Relaxed structures: CuInS2

In CuInS2, one In atom in 10 was replaced by Na or Ir. All runs used one cell of 40 atoms, in which the atoms and the lattice relaxed.

Na substituting for In in CuInS2 (I-42d), 1 in 10, spin-polarized, relaxed in r2SCAN:
{"group": "I-4", "cell": {"a": 12.353, "c": 11.16}, "sites": [["Cu", "2a", 0, 0, 0], ["Cu", "2c", 0, 0.5, 0.25], ["Cu", "8g", 0.0977, 0.2013, 0.7486], ["Cu", "8g", 0.0987, 0.7029, 0.4974], ["In", "2b", 0, 0, 0.5], ["In", "8g", 0.1027, 0.6955, 0.9993], ["In", "8g", 0.1035, 0.1997, 0.2494], ["Na", "2d", 0, 0.5, 0.75], ["S", "8g", 0.039, 0.8545, 0.8774], ["S", "8g", 0.0447, 0.3297, 0.6173], ["S", "8g", 0.0563, 0.361, 0.1255], ["S", "8g", 0.0597, 0.8459, 0.3711], ["S", "8g", 0.2351, 0.2563, 0.8742]]}

Na substituting for In in CuInS2 (I-42d), 1 in 10, spin-polarized, relaxed in PBEsol:
{"group": "I-4", "cell": {"a": 12.256, "c": 11.084}, "sites": [["Cu", "2a", 0, 0, 0], ["Cu", "2c", 0, 0.5, 0.25], ["Cu", "8g", 0.0975, 0.2008, 0.7495], ["Cu", "8g", 0.0992, 0.7029, 0.4967], ["In", "2b", 0, 0, 0.5], ["In", "8g", 0.1031, 0.6957, 0.9996], ["In", "8g", 0.1034, 0.1997, 0.2498], ["Na", "2d", 0, 0.5, 0.75], ["S", "8g", 0.0374, 0.8553, 0.8775], ["S", "8g", 0.0439, 0.3279, 0.6174], ["S", "8g", 0.0572, 0.3629, 0.1255], ["S", "8g", 0.0619, 0.8451, 0.371], ["S", "8g", 0.2331, 0.2577, 0.8744]]}

Ir substituting for In in CuInS2 (I-42d), 1 in 10, relaxed in r2SCAN:
{"group": "I-4", "cell": {"a": 12.35, "c": 10.934}, "sites": [["Cu", "2a", 0, 0, 0], ["Cu", "2c", 0, 0.5, 0.25], ["Cu", "8g", 0.094, 0.6983, 0.5111], ["Cu", "8g", 0.1015, 0.1984, 0.7486], ["In", "2b", 0, 0, 0.5], ["In", "8g", 0.0984, 0.2035, 0.2479], ["In", "8g", 0.1011, 0.6944, 0.9904], ["Ir", "2d", 0, 0.5, 0.75], ["S", "8g", 0.0394, 0.857, 0.8735], ["S", "8g", 0.0403, 0.3445, 0.6441], ["S", "8g", 0.0553, 0.3639, 0.1194], ["S", "8g", 0.0615, 0.8407, 0.3789], ["S", "8g", 0.2408, 0.2527, 0.8757]]}

Ir substituting for In in CuInS2 (I-42d), 1 in 10, relaxed in PBEsol:
{"group": "I-4", "cell": {"a": 12.239, "c": 10.902}, "sites": [["Cu", "2a", 0, 0, 0], ["Cu", "2c", 0, 0.5, 0.25], ["Cu", "8g", 0.0951, 0.698, 0.5095], ["Cu", "8g", 0.1007, 0.1999, 0.7475], ["In", "2b", 0, 0, 0.5], ["In", "8g", 0.0979, 0.2027, 0.2482], ["In", "8g", 0.1017, 0.6953, 0.9919], ["Ir", "2d", 0, 0.5, 0.75], ["S", "8g", 0.037, 0.8575, 0.8734], ["S", "8g", 0.0386, 0.3453, 0.6425], ["S", "8g", 0.056, 0.3654, 0.1201], ["S", "8g", 0.0643, 0.84, 0.3791], ["S", "8g", 0.2384, 0.2545, 0.8745]]}

Ir substituting for In in CuInS2 (I-42d), 1 in 10, relaxed in r2SCANh:
{"group": "I-4", "cell": {"a": 12.364, "c": 10.893}, "sites": [["Cu", "2a", 0, 0, 0], ["Cu", "2c", 0, 0.5, 0.25], ["Cu", "8g", 0.0934, 0.6983, 0.5124], ["Cu", "8g", 0.1025, 0.1964, 0.7501], ["In", "2b", 0, 0, 0.5], ["In", "8g", 0.0984, 0.2043, 0.2477], ["In", "8g", 0.1007, 0.694, 0.9891], ["Ir", "2d", 0, 0.5, 0.75], ["S", "8g", 0.0411, 0.8567, 0.8734], ["S", "8g", 0.0417, 0.3442, 0.6464], ["S", "8g", 0.0547, 0.3632, 0.1185], ["S", "8g", 0.0597, 0.8409, 0.3792], ["S", "8g", 0.2428, 0.2513, 0.8767]]}
